Relaxed structures: NbTi5C6

A uniaxial stress strained NbTi5C6 along [0001]. Positive strain is tensile. Indices refer to the conventional cell of the ordered crystal (P-3m1). On the cubic axes of the simpler crystal in which Ti and Nb aren't told apart, [0001] is of the type <111>. The atoms and the rest of the lattice relaxed, so that the only stress is the imposed one.

NbTi5C6 (P-3m1), relaxed in r2SCAN+SOC:
{"group": "P-3m1", "cell": {"a": 3.083, "c": 15.067}, "sites": [["C", "2c", 0, 0, 0.2481], ["C", "2d", "1/3", "2/3", 0.4134], ["C", "2d", "1/3", "2/3", 0.9173], ["Nb", "1b", 0, 0, 0.5], ["Ti", "1a", 0, 0, 0], ["Ti", "2d", "1/3", "2/3", 0.1646], ["Ti", "2d", "1/3", "2/3", 0.6708]]}

NbTi5C6 (P-3m1), relaxed in HSE06:
{"group": "P-3m1", "cell": {"a": 3.065, "c": 14.985}, "sites": [["C", "2c", 0, 0, 0.2482], ["C", "2d", "1/3", "2/3", 0.4133], ["C", "2d", "1/3", "2/3", 0.9173], ["Nb", "1b", 0, 0, 0.5], ["Ti", "1a", 0, 0, 0], ["Ti", "2d", "1/3", "2/3", 0.1647], ["Ti", "2d", "1/3", "2/3", 0.6706]]}

NbTi5C6 (P-3m1), relaxed in HISS:
{"group": "P-3m1", "cell": {"a": 3.056, "c": 14.942}, "sites": [["C", "2c", 0, 0, 0.2482], ["C", "2d", "1/3", "2/3", 0.4133], ["C", "2d", "1/3", "2/3", 0.9172], ["Nb", "1b", 0, 0, 0.5], ["Ti", "1a", 0, 0, 0], ["Ti", "2d", "1/3", "2/3", 0.1647], ["Ti", "2d", "1/3", "2/3", 0.6707]]}

NbTi5C6 (P-3m1), -1.5% uniaxial strain along [0001], relaxed in r2SCAN:
{"group": "P-3m1", "cell": {"a": 3.093, "c": 14.841}, "sites": [["C", "2c", 0, 0, 0.248], ["C", "2d", "1/3", "2/3", 0.4133], ["C", "2d", "1/3", "2/3", 0.9173], ["Nb", "1b", 0, 0, 0.5], ["Ti", "1a", 0, 0, 0], ["Ti", "2d", "1/3", "2/3", 0.1645], ["Ti", "2d", "1/3", "2/3", 0.671]]}

NbTi5C6 (P-3m1), -1.5% uniaxial strain along [0001], relaxed in PBEsol:
{"group": "P-3m1", "cell": {"a": 3.07, "c": 14.718}, "sites": [["C", "2c", 0, 0, 0.2478], ["C", "2d", "1/3", "2/3", 0.413], ["C", "2d", "1/3", "2/3", 0.9174], ["Nb", "1b", 0, 0, 0.5], ["Ti", "1a", 0, 0, 0], ["Ti", "2d", "1/3", "2/3", 0.1644], ["Ti", "2d", "1/3", "2/3", 0.671]]}

NbTi5C6 (P-3m1), -1.5% uniaxial strain along [0001], relaxed in r2SCAN+SOC:
{"group": "P-3m1", "cell": {"a": 3.093, "c": 14.841}, "sites": [["C", "2c", 0, 0, 0.248], ["C", "2d", "1/3", "2/3", 0.4134], ["C", "2d", "1/3", "2/3", 0.9173], ["Nb", "1b", 0, 0, 0.5], ["Ti", "1a", 0, 0, 0], ["Ti", "2d", "1/3", "2/3", 0.1645], ["Ti", "2d", "1/3", "2/3", 0.671]]}

NbTi5C6 (P-3m1), -1.5% uniaxial strain along [0001], relaxed in HSE06:
{"group": "P-3m1", "cell": {"a": 3.075, "c": 14.76}, "sites": [["C", "2c", 0, 0, 0.2481], ["C", "2d", "1/3", "2/3", 0.4132], ["C", "2d", "1/3", "2/3", 0.9173], ["Nb", "1b", 0, 0, 0.5], ["Ti", "1a", 0, 0, 0], ["Ti", "2d", "1/3", "2/3", 0.1646], ["Ti", "2d", "1/3", "2/3", 0.6709]]}

NbTi5C6 (P-3m1), -1.5% uniaxial strain along [0001], relaxed in HISS:
{"group": "P-3m1", "cell": {"a": 3.065, "c": 14.718}, "sites": [["C", "2c", 0, 0, 0.2482], ["C", "2d", "1/3", "2/3", 0.4132], ["C", "2d", "1/3", "2/3", 0.9173], ["Nb", "1b", 0, 0, 0.5], ["Ti", "1a", 0, 0, 0], ["Ti", "2d", "1/3", "2/3", 0.1646], ["Ti", "2d", "1/3", "2/3", 0.6709]]}

NbTi5C6 (P-3m1), +1.5% uniaxial strain along [0001], relaxed in r2SCAN:
{"group": "P-3m1", "cell": {"a": 3.074, "c": 15.293}, "sites": [["C", "2c", 0, 0, 0.2482], ["C", "2d", "1/3", "2/3", 0.4135], ["C", "2d", "1/3", "2/3", 0.9172], ["Nb", "1b", 0, 0, 0.5], ["Ti", "1a", 0, 0, 0], ["Ti", "2d", "1/3", "2/3", 0.1647], ["Ti", "2d", "1/3", "2/3", 0.6706]]}

NbTi5C6 (P-3m1), +1.5% uniaxial strain along [0001], relaxed in PBEsol:
{"group": "P-3m1", "cell": {"a": 3.05, "c": 15.166}, "sites": [["C", "2c", 0, 0, 0.248], ["C", "2d", "1/3", "2/3", 0.4131], ["C", "2d", "1/3", "2/3", 0.9173], ["Nb", "1b", 0, 0, 0.5], ["Ti", "1a", 0, 0, 0], ["Ti", "2d", "1/3", "2/3", 0.1646], ["Ti", "2d", "1/3", "2/3", 0.6706]]}

NbTi5C6 (P-3m1), +1.5% uniaxial strain along [0001], relaxed in r2SCAN+SOC:
{"group": "P-3m1", "cell": {"a": 3.074, "c": 15.293}, "sites": [["C", "2c", 0, 0, 0.2482], ["C", "2d", "1/3", "2/3", 0.4135], ["C", "2d", "1/3", "2/3", 0.9172], ["Nb", "1b", 0, 0, 0.5], ["Ti", "1a", 0, 0, 0], ["Ti", "2d", "1/3", "2/3", 0.1647], ["Ti", "2d", "1/3", "2/3", 0.6706]]}

NbTi5C6 (P-3m1), +1.5% uniaxial strain along [0001], relaxed in HSE06:
{"group": "P-3m1", "cell": {"a": 3.057, "c": 15.21}, "sites": [["C", "2c", 0, 0, 0.2483], ["C", "2d", "1/3", "2/3", 0.4134], ["C", "2d", "1/3", "2/3", 0.9172], ["Nb", "1b", 0, 0, 0.5], ["Ti", "1a", 0, 0, 0], ["Ti", "2d", "1/3", "2/3", 0.1648], ["Ti", "2d", "1/3", "2/3", 0.6705]]}

NbTi5C6 (P-3m1), +1.5% uniaxial strain along [0001], relaxed in HISS:
{"group": "P-3m1", "cell": {"a": 3.048, "c": 15.166}, "sites": [["C", "2c", 0, 0, 0.2483], ["C", "2d", "1/3", "2/3", 0.4134], ["C", "2d", "1/3", "2/3", 0.9172], ["Nb", "1b", 0, 0, 0.5], ["Ti", "1a", 0, 0, 0], ["Ti", "2d", "1/3", "2/3", 0.1648], ["Ti", "2d", "1/3", "2/3", 0.6704]]}

NbTi5C6 (P-3m1), +3% uniaxial strain along [0001], relaxed in r2SCAN:
{"group": "P-3m1", "cell": {"a": 3.066, "c": 15.519}, "sites": [["C", "2c", 0, 0, 0.2483], ["C", "2d", "1/3", "2/3", 0.4136], ["C", "2d", "1/3", "2/3", 0.9172], ["Nb", "1b", 0, 0, 0.5], ["Ti", "1a", 0, 0, 0], ["Ti", "2d", "1/3", "2/3", 0.1647], ["Ti", "2d", "1/3", "2/3", 0.6704]]}

NbTi5C6 (P-3m1), +3% uniaxial strain along [0001], relaxed in PBEsol:
{"group": "P-3m1", "cell": {"a": 3.04, "c": 15.391}, "sites": [["C", "2c", 0, 0, 0.2481], ["C", "2d", "1/3", "2/3", 0.4132], ["C", "2d", "1/3", "2/3", 0.9173], ["Nb", "1b", 0, 0, 0.5], ["Ti", "1a", 0, 0, 0], ["Ti", "2d", "1/3", "2/3", 0.1647], ["Ti", "2d", "1/3", "2/3", 0.6704]]}

NbTi5C6 (P-3m1), +3% uniaxial strain along [0001], relaxed in r2SCAN+SOC:
{"group": "P-3m1", "cell": {"a": 3.066, "c": 15.519}, "sites": [["C", "2c", 0, 0, 0.2483], ["C", "2d", "1/3", "2/3", 0.4136], ["C", "2d", "1/3", "2/3", 0.9172], ["Nb", "1b", 0, 0, 0.5], ["Ti", "1a", 0, 0, 0], ["Ti", "2d", "1/3", "2/3", 0.1647], ["Ti", "2d", "1/3", "2/3", 0.6704]]}

NbTi5C6 (P-3m1), +3% uniaxial strain along [0001], relaxed in HSE06:
{"group": "P-3m1", "cell": {"a": 3.049, "c": 15.434}, "sites": [["C", "2c", 0, 0, 0.2484], ["C", "2d", "1/3", "2/3", 0.4135], ["C", "2d", "1/3", "2/3", 0.9172], ["Nb", "1b", 0, 0, 0.5], ["Ti", "1a", 0, 0, 0], ["Ti", "2d", "1/3", "2/3", 0.1648], ["Ti", "2d", "1/3", "2/3", 0.6703]]}

NbTi5C6 (P-3m1), +3% uniaxial strain along [0001], relaxed in HISS:
{"group": "P-3m1", "cell": {"a": 3.041, "c": 15.39}, "sites": [["C", "2c", 0, 0, 0.2484], ["C", "2d", "1/3", "2/3", 0.4135], ["C", "2d", "1/3", "2/3", 0.9172], ["Nb", "1b", 0, 0, 0.5], ["Ti", "1a", 0, 0, 0], ["Ti", "2d", "1/3", "2/3", 0.1649], ["Ti", "2d", "1/3", "2/3", 0.6703]]}

NbTi5C6 (P-3m1), +3% uniaxial strain along [0001], other dimensions held, relaxed in r2SCAN:
{"group": "P-3m1", "cell": {"a": 3.083, "c": 15.519}, "sites": [["C", "2c", 0, 0, 0.2484], ["C", "2d", "1/3", "2/3", 0.4138], ["C", "2d", "1/3", "2/3", 0.9172], ["Nb", "1b", 0, 0, 0.5], ["Ti", "1a", 0, 0, 0], ["Ti", "2d", "1/3", "2/3", 0.1648], ["Ti", "2d", "1/3", "2/3", 0.6704]]}

NbTi5C6 (P-3m1), +3% uniaxial strain along [0001], other dimensions held, relaxed in PBEsol:
{"group": "P-3m1", "cell": {"a": 3.06, "c": 15.391}, "sites": [["C", "2c", 0, 0, 0.2482], ["C", "2d", "1/3", "2/3", 0.4134], ["C", "2d", "1/3", "2/3", 0.9173], ["Nb", "1b", 0, 0, 0.5], ["Ti", "1a", 0, 0, 0], ["Ti", "2d", "1/3", "2/3", 0.1647], ["Ti", "2d", "1/3", "2/3", 0.6704]]}

NbTi5C6 (P-3m1), +3% uniaxial strain along [0001], other dimensions held, relaxed in r2SCAN+SOC:
{"group": "P-3m1", "cell": {"a": 3.083, "c": 15.519}, "sites": [["C", "2c", 0, 0, 0.2484], ["C", "2d", "1/3", "2/3", 0.4138], ["C", "2d", "1/3", "2/3", 0.9172], ["Nb", "1b", 0, 0, 0.5], ["Ti", "1a", 0, 0, 0], ["Ti", "2d", "1/3", "2/3", 0.1648], ["Ti", "2d", "1/3", "2/3", 0.6704]]}

NbTi5C6 (P-3m1), +3% uniaxial strain along [0001], other dimensions held, relaxed in HSE06:
{"group": "P-3m1", "cell": {"a": 3.065, "c": 15.434}, "sites": [["C", "2c", 0, 0, 0.2485], ["C", "2d", "1/3", "2/3", 0.4137], ["C", "2d", "1/3", "2/3", 0.9172], ["Nb", "1b", 0, 0, 0.5], ["Ti", "1a", 0, 0, 0], ["Ti", "2d", "1/3", "2/3", 0.1648], ["Ti", "2d", "1/3", "2/3", 0.6703]]}

NbTi5C6 (P-3m1), +3% uniaxial strain along [0001], other dimensions held, relaxed in HISS:
{"group": "P-3m1", "cell": {"a": 3.056, "c": 15.39}, "sites": [["C", "2c", 0, 0, 0.2485], ["C", "2d", "1/3", "2/3", 0.4136], ["C", "2d", "1/3", "2/3", 0.9171], ["Nb", "1b", 0, 0, 0.5], ["Ti", "1a", 0, 0, 0], ["Ti", "2d", "1/3", "2/3", 0.1649], ["Ti", "2d", "1/3", "2/3", 0.6702]]}
